Computed properties of LuAl2BO6 (R32)

LuAl2BO6 was derived from LaAl2BO6 (R32; itself made from LaAlO3 by substitution) by replacing La by Lu.

The geometry is from PBEsol (our DFT code, 420 eV cutoff) under symmetry constraints. Single-point runs followed with the hybrid HSE06@PBE (GPAW) and r2SCAN (VASP). Values from the machine-learned potential MACE-MPA-0 follow a separate relaxation.

Computing times, on virtual CPUs of a shared Intel Xeon (Granite Rapids) server
Method | k-points | One run
PBEsol (our DFT code) | 8×8×8 | 86 s on 1 CPU
r2SCAN (VASP) | 8×8×8 | not given
HSE06@PBE (GPAW) | 4×4×4 | not given
MACE-MPA-0 | n/a | under 1 s on 1 CPU
One run is the wall time to compute the 10-atom cell from scratch, at fixed geometry with those k-points, plus any analysis of its bands, orbitals and charges, which differs between methods.

A machine-learned potential finds that this structure, once disturbed, distorts and gains at least 242 meV per atom.

Property | Method and value
Band gap (eV) | PBEsol gives 3.15, HSE06@PBE gives 5.12, r2SCAN gives 3.97
Formation energy (eV/atom) | PBEsol gives −2.699, MACE-MPA-0 gives −2.808
Volume per atom (Å³) | PBEsol gives 9.34, MACE-MPA-0 gives 9.51
Harmonic-mean electron mass (m_e) | PBEsol gives 0.432

In PBEsol the gap is indirect; the valence edge is mainly O p.

At 0 K, MACE-MPA-0 finds it unstable against strain.

data_LuAl2BO6
_symmetry_space_group_name_H-M 'R32'
_symmetry_Int_Tables_number 155
_cell_length_a 4.885
_cell_length_b 4.885
_cell_length_c 13.562
_cell_angle_alpha 90
_cell_angle_beta 90
_cell_angle_gamma 120
loop_
_atom_site_label
_atom_site_fract_x
_atom_site_fract_y
_atom_site_fract_z
B1 0 0 0.5
O1 0 0.4127 0
O2 0 0.7016 0.5
Al1 0 0 0.2565
Lu1 0 0 0

Lu has 3 O at 2.02 Å; Al has 6 O at 1.80 to 2.11 Å; B has 3 O at 1.46 Å.